Relaxed structures: Mg2MnIBr5

In Mg2MnIBr5, the spins of the Mn atoms were started parallel, alternating in sign from one plane of Mn to the next, or absent. Indices refer to the conventional cell of the ordered crystal (Cm). On the hexagonal axes of the simpler crystal in which Br and I aren't told apart, (001) is of the type {0001}, (010) is of the type {10-10} and (110) is of the type {10-10}. The atoms, the lattice and the sizes of the moments relaxed in each state.

Mg2MnIBr5 (Cm), spins ferromagnetic, relaxed in r2SCAN+rVV10:
{"group": "Cm", "cell": {"a": 6.718, "b": 11.668, "c": 6.436, "beta": 90.11}, "sites": [["Br", "2a", 0.3348, 0, 0.2345], ["Br", "4b", 0.1674, 0.1674, 0.7723], ["Br", "4b", 0.3326, 0.333, 0.236], ["I", "2a", 0.1674, 0.5, 0.7348], ["Mg", "4b", 0.497, 0.1699, 0.0057], ["Mn", "2a", 0.004, 0, 0.0029]]}

Mg2MnIBr5 (Cm), spins ferromagnetic, relaxed in rVV10:
{"group": "Cm", "cell": {"a": 6.785, "b": 11.794, "c": 6.371, "beta": 90.19}, "sites": [["Br", "2a", 0.1663, 0.5, 0.7605], ["Br", "4b", 0.1668, 0.1672, 0.7587], ["Br", "4b", 0.3327, 0.3326, 0.2337], ["I", "2a", 0.3322, 0, 0.2689], ["Mg", "4b", 0.0033, 0.3298, 0.9936], ["Mn", "2a", 0.496, 0.5, 0.9985]]}

Mg2MnIBr5 (Cm), spins alternating (001) planes, relaxed in r2SCAN+rVV10:
{"group": "Cm", "cell": {"a": 6.718, "b": 11.668, "c": 6.44, "beta": 90.1}, "sites": [["Br", "2a", 0.3349, 0, 0.2344], ["Br", "4b", 0.1674, 0.1674, 0.7725], ["Br", "4b", 0.3326, 0.333, 0.2358], ["I", "2a", 0.1674, 0.5, 0.7347], ["Mg", "4b", 0.497, 0.1699, 0.0057], ["Mn", "2a", 0.0039, 0, 0.0028]]}

Mg2MnIBr5 (Cm), spins alternating (001) planes, relaxed in rVV10:
{"group": "Cm", "cell": {"a": 6.785, "b": 11.793, "c": 6.367, "beta": 90.21}, "sites": [["Br", "2a", 0.3338, 0, 0.2396], ["Br", "4b", 0.1672, 0.1674, 0.7661], ["Br", "4b", 0.3333, 0.3328, 0.2414], ["I", "2a", 0.1677, 0.5, 0.7309], ["Mg", "4b", 0.4967, 0.1702, 0.0064], ["Mn", "2a", 0.004, 0, 0.0015]]}

Mg2MnIBr5 (Cm), spins alternating (010) planes, relaxed in r2SCAN+rVV10:
{"group": "Cm", "cell": {"a": 6.717, "b": 11.669, "c": 6.442, "beta": 90.09}, "sites": [["Br", "2a", 0.3348, 0, 0.2343], ["Br", "4b", 0.1674, 0.1675, 0.7726], ["Br", "4b", 0.3325, 0.333, 0.2358], ["I", "2a", 0.1674, 0.5, 0.7348], ["Mg", "4b", 0.497, 0.1699, 0.0057], ["Mn", "2a", 0.0039, 0, 0.0028]]}

Mg2MnIBr5 (Cm), spins alternating (010) planes, relaxed in rVV10:
{"group": "Cm", "cell": {"a": 6.784, "b": 11.795, "c": 6.371, "beta": 90.17}, "sites": [["Br", "2a", 0.3336, 0, 0.2394], ["Br", "4b", 0.1673, 0.1674, 0.7663], ["Br", "4b", 0.3332, 0.3328, 0.2413], ["I", "2a", 0.1679, 0.5, 0.7311], ["Mg", "4b", 0.4967, 0.1702, 0.0064], ["Mn", "2a", 0.004, 0, 0.0014]]}

Mg2MnIBr5 (started in Cm), spins alternating (110) planes, relaxed in r2SCAN+rVV10:
18
Lattice="6.4413 0.0016 0.0037 -0.0089 6.7312 0.0022 -0.0255 -0.0317 11.6448" pbc="T T T"
Mn 0.018 0.013 0.023
Br 4.973 2.255 0.003
Mg 0.028 3.383 1.906
Br 1.504 1.122 1.951
Br 4.965 5.6 1.954
I 4.721 2.237 3.889
Br 1.504 4.478 3.878
Mg 0.019 6.678 3.885
Br 1.504 1.101 5.821
Mn 0.001 3.363 5.846
Br 4.956 5.605 5.827
Mg 0.02 0.001 7.727
Br 4.956 2.218 7.775
Br 1.486 4.472 7.775
Br 1.496 1.096 9.699
Mg 0.011 3.297 9.706
I 4.704 5.586 9.712
Br 1.487 4.451 11.645

Mg2MnIBr5 (started in Cm), spins alternating (110) planes, relaxed in rVV10:
18
Lattice="6.3698 -0.0022 -0.0018 -0.0128 6.8017 0.0002 -0.0352 -0.0357 11.7638" pbc="T T T"
Mn 0.009 0.013 0.023
Br 1.529 4.53 0.003
Mg 0.029 3.42 1.921
Br 1.518 1.129 1.963
Br 4.865 5.654 1.967
I 4.64 2.257 3.926
Br 1.517 4.527 3.918
Mg 0.016 6.743 3.923
Br 1.517 1.111 5.885
Mn -0.015 3.396 5.905
Br 4.853 5.657 5.879
Mg 0.017 0.001 7.803
Br 4.853 2.236 7.849
Br 1.494 4.512 7.845
Br 1.506 1.109 9.8
Mg 0.005 3.324 9.804
I 4.616 5.64 9.808
Br 4.842 2.239 11.761

Mg2MnIBr5 (Cm), no spin, relaxed in r2SCAN+rVV10:
{"group": "Cm", "cell": {"a": 6.603, "b": 11.383, "c": 6.331, "beta": 91.56}, "sites": [["Br", "2a", 0.3209, 0, 0.2325], ["Br", "4b", 0.1551, 0.1584, 0.7767], ["Br", "4b", 0.3476, 0.3432, 0.2297], ["I", "2a", 0.1778, 0.5, 0.7402], ["Mg", "4b", 0.4963, 0.1696, 0.0076], ["Mn", "2a", 0.0033, 0, 0.9993]]}

Mg2MnIBr5 (Cm), no spin, relaxed in rVV10:
{"group": "Cm", "cell": {"a": 6.692, "b": 11.521, "c": 6.275, "beta": 91.73}, "sites": [["Br", "2a", 0.1787, 0.5, 0.7621], ["Br", "4b", 0.1513, 0.1568, 0.766], ["Br", "4b", 0.3456, 0.3417, 0.2285], ["I", "2a", 0.3224, 0, 0.2636], ["Mg", "4b", 0.0042, 0.3304, 0.992], ["Mn", "2a", 0.4965, 0.5, 0.0011]]}
